Crystal record: NiMnSb2O8 (Cmmm)

This crystal was modelled from CrMnSb2O8 (Cmmm) by replacing Cr by Ni.

Method
We optimised the atoms and lattice with plane-wave r2SCAN in VASP, keeping the symmetry. We then ran the hybrid HSE06 (VASP) on the result. For comparison we relaxed it with PBEsol (VASP).

Computing times, on virtual CPUs of a shared Intel Xeon server
Method | k-points | One run
r2SCAN (VASP) | 8×8×6 | not given
r2SCAN (GPAW) | 8×8×6 | 14 min on 8 CPUs
PBEsol (VASP) | 8×8×6 | not given
TM (VASP) | 8×8×6 | not given
HSE06 (VASP) | 4×4×3 | not given
PBEsol+DMFT (w2dynamics) | 8×8×6 | not given
One run is the wall time to compute the 12-atom cell from scratch, at fixed geometry with those k-points, plus any analysis of its bands, orbitals and charges, which differs between methods. DMFT's k-points and times are for primitive cells, which can have fewer atoms, and one run covers its bands and all the iterations of its loop.

Spin-orbit coupling is left out of the properties listed below, though the crystal holds Sb. The formation energy's elemental references include antiferromagnetic fcc Mn. The spins were started parallel, and another order may lie lower.

Structure
The crystal is orthorhombic (Cmmm). Its primitive cell in fractional coordinates:
a, b, c = 4.558, 4.558, 6.154 Å; α, β, γ = 90°, 90°, 91.39°
O 0.7013 0.2987 0
O 0.2987 0.7013 0
O 0.6934 0.3066 0.5
O 0.3066 0.6934 0.5
O 0.1922 0.1922 0.2351
O 0.8078 0.8078 0.7649
O 0.8078 0.8078 0.2351
O 0.1922 0.1922 0.7649
Ni 0 0 0.5
Mn 0 0 0
Sb 0.5 0.5 0.2506
Sb 0.5 0.5 0.7494

Properties
Band gap (eV): r2SCAN gives 0.36, HSE06 gives 1.59, PBEsol gives 0.00
Formation energy (eV/atom): r2SCAN gives −1.654, PBEsol gives −1.424
Spin moment per atom (μB): r2SCAN gives 0.42, HSE06 gives 0.42, PBEsol gives 0.41
Volume per atom (Å³): r2SCAN gives 10.65, PBEsol gives 10.66

In r2SCAN the valence edge is mainly Ni d and O p; the conduction edge is mainly Mn d. In GPAW, r2SCAN gives a band gap of 0.46 eV. Dynamical mean-field theory (PBEsol+DMFT in w2dynamics; U = 6.8 eV and J = 0.76 eV on Mn d; U = 8.9 eV and J = 0.93 eV on Ni d; a static U of 8 eV on O p and 2 eV on Sb p) describes the paramagnet at 600 K. Such results depend on U and J, and a gap is typically 0.6 eV off. The paramagnet is an insulator, whose states are 58% Ni and Mn d just below the gap and 79% just above. It has a gap of about 2.0 eV and unscreened d moments of up to 3.0 μB.

Stability
At 0 K, the machine-learned potential PET-OMat-S finds no imaginary vibration in a supercell of 48 atoms.